Relaxed structures: SrCdSnH2

In SrCdSnH2, every Sr atom was replaced by Ca, Ba or Pb. Each began in the structure of SrCdSnH2, and the atoms and the lattice relaxed within its symmetry.

CaCdSnH2 (P3m1), held on the lattice of SrCdSnH2, relaxed in PBEsol:
{"group": "P3m1", "cell": {"a": 4.751, "c": 4.693}, "sites": [["Ca", "1a", 0, 0, 0.0035], ["Cd", "1c", "2/3", "1/3", 0.4475], ["H", "1b", "1/3", "2/3", 0.9462], ["H", "1c", "2/3", "1/3", 0.0505], ["Sn", "1b", "1/3", "2/3", 0.5522]]}
